Crystal record: Ba2LuInAu2Te6 (C2/m)

Ba2LuInAu2Te6 was built from BaScAuTe3 (Cmcm) by replacing 50% of the Sc by Lu in an ordered pattern, then replacing Sc by In.

Structure relaxed by PBEsol in our DFT code. Also run on that structure: the hybrid HSE06 (VASP) and the hybrid HISS+SOC (our DFT code). Relaxed separately: the machine-learned potential PET-OMat-S.

Computing times, on virtual CPUs of a shared AMD EPYC server
Method | k-points | One run
PBEsol (our DFT code) | 6×6×2 | 81 s on 1 CPU
r2SCAN (VASP) | 6×6×2 | not given
HSE06 (VASP) | 3×3×1 | not given
HISS+SOC (our DFT code) | 5×5×2 | 4.5 min on 16 CPUs
PET-OMat-S | n/a | under 1 s on 1 CPU
One run is the wall time to compute the 12-atom cell from scratch, at fixed geometry with those k-points, plus any analysis of its bands, orbitals and charges, which differs between methods. Semilocal runs correct the energies, forces and stresses of HISS+SOC (our DFT code) for a coarse k-mesh, and a single run's time leaves them out.

A machine-learned potential finds that this structure, once disturbed, distorts and gains at least 12 meV per atom. HISS is a doubly range-separated hybrid on PBE, with exact exchange only at middle range.

The crystal is monoclinic (C2/m). Its primitive cell in extended XYZ format, in Å:
12
Lattice="6.3044 4.1615 0.2591 -7.5539 0.0491 -0.2591 0.3657 0.1085 11.3544" pbc="T T T"
Lu 0 0 0
In 0.183 0.054 5.677
Te -6.416 0.387 2.629
Te 5.532 3.932 8.725
Te 1.43 2.715 6.276
Te -2.314 1.604 5.079
Te -2.658 1.502 0.41
Te 1.774 2.817 10.945
Ba 3.111 3.214 3.112
Ba -3.995 1.105 8.242
Au -1.021 1.988 2.459
Au 0.137 2.331 8.896

In has 6 Te at 2.96 to 3.00 Å.

Band gap (eV): PBEsol gives 0.00, HSE06 gives 0.42, HISS+SOC gives 0.37
Formation energy (eV/atom): PBEsol gives −0.927, PET-OMat-S gives −0.936
Volume per atom (Å³): PBEsol gives 30.00, PET-OMat-S gives 32.28
Bulk modulus (GPa): PET-OMat-S gives 28
Harmonic-mean electron mass (m_e): HISS+SOC gives 0.236
Harmonic-mean hole mass (m_e): HISS+SOC gives 0.26

It has no band gap in PBEsol.

At 0 K, PBEsol finds no imaginary vibration at the zone centre, though PET-OMat-S finds a vibration that is very soft or unstable.